Relaxed structures: Fe3Al

Hydrostatic pressure was applied to Fe3Al. The atoms and the lattice relaxed at each pressure.

Fe3Al (Fm-3m), spin-polarized, relaxed in LDA (CP2K):
{"group": "Fm-3m", "cell": {"a": 5.605}, "sites": [["Al", "4a", 0, 0, 0], ["Fe", "4b", 0, 0, 0.5], ["Fe", "8c", 0.25, 0.25, 0.25]]}

Fe3Al (Fm-3m), at 2.5 GPa, spin-polarized, relaxed in PBEsol (VASP):
{"group": "Fm-3m", "cell": {"a": 5.637}, "sites": [["Al", "4a", 0, 0, 0], ["Fe", "4b", 0, 0, 0.5], ["Fe", "8c", 0.25, 0.25, 0.25]]}

Fe3Al (Fm-3m), at 2.5 GPa, spin-polarized, relaxed in WC (GPAW):
{"group": "Fm-3m", "cell": {"a": 5.662}, "sites": [["Al", "4a", 0, 0, 0], ["Fe", "4b", 0, 0, 0.5], ["Fe", "8c", 0.25, 0.25, 0.25]]}

Fe3Al (Fm-3m), at 2.5 GPa, spin-polarized, relaxed in r2SCAN (VASP) (doubtful):
{"group": "Fm-3m", "cell": {"a": 5.745}, "sites": [["Al", "4a", 0, 0, 0], ["Fe", "4b", 0, 0, 0.5], ["Fe", "8c", 0.25, 0.25, 0.25]]}

Fe3Al (Fm-3m), at 5 GPa, spin-polarized, relaxed in PBEsol (VASP):
{"group": "Fm-3m", "cell": {"a": 5.614}, "sites": [["Al", "4a", 0, 0, 0], ["Fe", "4b", 0, 0, 0.5], ["Fe", "8c", 0.25, 0.25, 0.25]]}

Fe3Al (Fm-3m), at 5 GPa, spin-polarized, relaxed in WC (GPAW):
{"group": "Fm-3m", "cell": {"a": 5.638}, "sites": [["Al", "4a", 0, 0, 0], ["Fe", "4b", 0, 0, 0.5], ["Fe", "8c", 0.25, 0.25, 0.25]]}

Fe3Al (Fm-3m), at 5 GPa, spin-polarized, relaxed in r2SCAN (VASP) (doubtful):
{"group": "Fm-3m", "cell": {"a": 5.715}, "sites": [["Al", "4a", 0, 0, 0], ["Fe", "4b", 0, 0, 0.5], ["Fe", "8c", 0.25, 0.25, 0.25]]}

Fe3Al (Fm-3m), at 10 GPa, spin-polarized, relaxed in PBEsol (VASP):
{"group": "Fm-3m", "cell": {"a": 5.568}, "sites": [["Al", "4a", 0, 0, 0], ["Fe", "4b", 0, 0, 0.5], ["Fe", "8c", 0.25, 0.25, 0.25]]}

Fe3Al (Fm-3m), at 10 GPa, spin-polarized, relaxed in WC (GPAW):
{"group": "Fm-3m", "cell": {"a": 5.593}, "sites": [["Al", "4a", 0, 0, 0], ["Fe", "4b", 0, 0, 0.5], ["Fe", "8c", 0.25, 0.25, 0.25]]}

Fe3Al (Fm-3m), at 10 GPa, spin-polarized, relaxed in r2SCAN (VASP) (doubtful):
{"group": "Fm-3m", "cell": {"a": 5.665}, "sites": [["Al", "4a", 0, 0, 0], ["Fe", "4b", 0, 0, 0.5], ["Fe", "8c", 0.25, 0.25, 0.25]]}

Fe3Al (Fm-3m), at 10 GPa, spin-polarized, relaxed in LDA (CP2K):
{"group": "Fm-3m", "cell": {"a": 5.524}, "sites": [["Al", "4a", 0, 0, 0], ["Fe", "4b", 0, 0, 0.5], ["Fe", "8c", 0.25, 0.25, 0.25]]}
